Relaxed structures: YN

The crystal structure of YN was changed from rocksalt to P63/mmc, NiAs type, WC type or zinc blende. The composition was held, and the atoms and the lattice relaxed within each structure's symmetry.

YN (P63/mmc), started as P63/mmc, relaxed in PBE (VASP):
{"group": "P6_3/mmc", "cell": {"a": 4.026, "c": 4.915}, "sites": [["N", "2c", "1/3", "2/3", 0.25], ["Y", "2d", "1/3", "2/3", 0.75]]}

YN (P63/mmc), started as P63/mmc, relaxed in r2SCAN+rVV10 (VASP):
{"group": "P6_3/mmc", "cell": {"a": 4.011, "c": 4.898}, "sites": [["N", "2c", "1/3", "2/3", 0.25], ["Y", "2d", "1/3", "2/3", 0.75]]}

YN (P63/mmc), started as NiAs type, unstable to distortion according to a learned potential, relaxed in PBE (VASP):
{"group": "P6_3/mmc", "cell": {"a": 3.411, "c": 5.996}, "sites": [["N", "2c", "1/3", "2/3", 0.25], ["Y", "2a", 0, 0, 0]]}

YN (P63/mmc), started as NiAs type, unstable to distortion according to a learned potential, relaxed in r2SCAN+rVV10 (VASP):
{"group": "P6_3/mmc", "cell": {"a": 3.396, "c": 5.963}, "sites": [["N", "2c", "1/3", "2/3", 0.25], ["Y", "2a", 0, 0, 0]]}

YN (P-6m2), unstable to distortion according to a learned potential, relaxed in PBE (VASP):
{"group": "P-6m2", "cell": {"a": 3.354, "c": 3.052}, "sites": [["N", "1d", "1/3", "2/3", 0.5], ["Y", "1a", 0, 0, 0]]}

YN (P-6m2), unstable to distortion according to a learned potential, relaxed in r2SCAN+rVV10 (VASP):
{"group": "P-6m2", "cell": {"a": 3.336, "c": 3.038}, "sites": [["N", "1d", "1/3", "2/3", 0.5], ["Y", "1a", 0, 0, 0]]}

YN (F-43m), relaxed in PBE (VASP):
{"group": "F-43m", "cell": {"a": 5.276}, "sites": [["N", "4d", 0.25, 0.25, 0.75], ["Y", "4a", 0, 0, 0]]}

YN (F-43m), relaxed in PBEsol (ABINIT):
{"group": "F-43m", "cell": {"a": 5.226}, "sites": [["N", "4d", 0.25, 0.25, 0.75], ["Y", "4a", 0, 0, 0]]}

YN (F-43m), relaxed in r2SCAN+rVV10 (VASP):
{"group": "F-43m", "cell": {"a": 5.258}, "sites": [["N", "4d", 0.25, 0.25, 0.75], ["Y", "4a", 0, 0, 0]]}
